Relaxed structures: InAlN2

Biaxial strain was applied to InAlN2 in the (001) plane. Positive strain is tensile. Indices refer to the conventional cell of the ordered crystal (Pmc21). The atoms and the rest of the lattice relaxed, so that the only stress is the imposed one.

InAlN2 (Pmc21), relaxed in PBE (VASP):
{"group": "Pmc2_1", "cell": {"a": 3.322, "b": 5.816, "c": 5.424}, "sites": [["Al", "2a", 0, 0.3395, 0.0018], ["In", "2b", 0.5, 0.1761, 0.5004], ["N", "2a", 0, 0.3662, 0.3512], ["N", "2b", 0.5, 0.1899, 0.9066]]}

InAlN2 (Pmc21), +0.8% biaxial strain in the (001) plane, relaxed in PBE (VASP):
{"group": "Pmc2_1", "cell": {"a": 3.348, "b": 5.863, "c": 5.398}, "sites": [["Al", "2a", 0, 0.3398, 0.0014], ["In", "2b", 0.5, 0.1758, 0.4985], ["N", "2a", 0, 0.366, 0.3527], ["N", "2b", 0.5, 0.1904, 0.9074]]}

InAlN2 (Pmc21), +0.8% biaxial strain in the (001) plane, relaxed in LDA (CP2K):
{"group": "Pmc2_1", "cell": {"a": 3.295, "b": 5.763, "c": 5.321}, "sites": [["Al", "2a", 0, 0.3394, 0.0012], ["In", "2b", 0.5, 0.1758, 0.4994], ["N", "2a", 0, 0.3656, 0.3526], ["N", "2b", 0.5, 0.1897, 0.9068]]}

InAlN2 (Pmc21), +1.6% biaxial strain in the (001) plane, relaxed in PBE (VASP):
{"group": "Pmc2_1", "cell": {"a": 3.375, "b": 5.909, "c": 5.373}, "sites": [["Al", "2a", 0, 0.3403, 0.001], ["In", "2b", 0.5, 0.1755, 0.4966], ["N", "2a", 0, 0.3657, 0.3542], ["N", "2b", 0.5, 0.1908, 0.9082]]}

InAlN2 (Pmc21), +1.6% biaxial strain in the (001) plane, relaxed in LDA (CP2K):
{"group": "Pmc2_1", "cell": {"a": 3.321, "b": 5.808, "c": 5.295}, "sites": [["Al", "2a", 0, 0.3397, 0.0008], ["In", "2b", 0.5, 0.1755, 0.4974], ["N", "2a", 0, 0.3653, 0.3542], ["N", "2b", 0.5, 0.1901, 0.9076]]}

InAlN2 (Pmc21), +2.4% biaxial strain in the (001) plane, relaxed in PBE (VASP):
{"group": "Pmc2_1", "cell": {"a": 3.401, "b": 5.956, "c": 5.347}, "sites": [["Al", "2a", 0, 0.3407, 0.0005], ["In", "2b", 0.5, 0.1753, 0.4948], ["N", "2a", 0, 0.3655, 0.3556], ["N", "2b", 0.5, 0.1912, 0.909]]}

InAlN2 (Pmc21), +2.4% biaxial strain in the (001) plane, relaxed in r2SCAN (VASP):
{"group": "Pmc2_1", "cell": {"a": 3.373, "b": 5.911, "c": 5.294}, "sites": [["Al", "2a", 0, 0.3407, 0.0005], ["In", "2b", 0.5, 0.1753, 0.494], ["N", "2a", 0, 0.3655, 0.3561], ["N", "2b", 0.5, 0.1908, 0.9094]]}

InAlN2 (Pmc21), +2.4% biaxial strain in the (001) plane, relaxed in LDA (CP2K):
{"group": "Pmc2_1", "cell": {"a": 3.347, "b": 5.854, "c": 5.268}, "sites": [["Al", "2a", 0, 0.3401, 0.0004], ["In", "2b", 0.5, 0.1752, 0.4954], ["N", "2a", 0, 0.365, 0.3558], ["N", "2b", 0.5, 0.1904, 0.9085]]}

InAlN2 (Pmc21), +2.4% biaxial strain in the (001) plane, other dimensions held, relaxed in PBE (VASP):
{"group": "Pmc2_1", "cell": {"a": 3.401, "b": 5.956, "c": 5.424}, "sites": [["Al", "2a", 0, 0.3408, 0.0014], ["In", "2b", 0.5, 0.1755, 0.4968], ["N", "2a", 0, 0.3655, 0.354], ["N", "2b", 0.5, 0.1912, 0.9078]]}

InAlN2 (Pmc21), +2.4% biaxial strain in the (001) plane, other dimensions held, relaxed in LDA (CP2K):
{"group": "Pmc2_1", "cell": {"a": 3.347, "b": 5.854, "c": 5.347}, "sites": [["Al", "2a", 0, 0.3402, 0.0013], ["In", "2b", 0.5, 0.1754, 0.4976], ["N", "2a", 0, 0.3649, 0.3542], ["N", "2b", 0.5, 0.1904, 0.907]]}
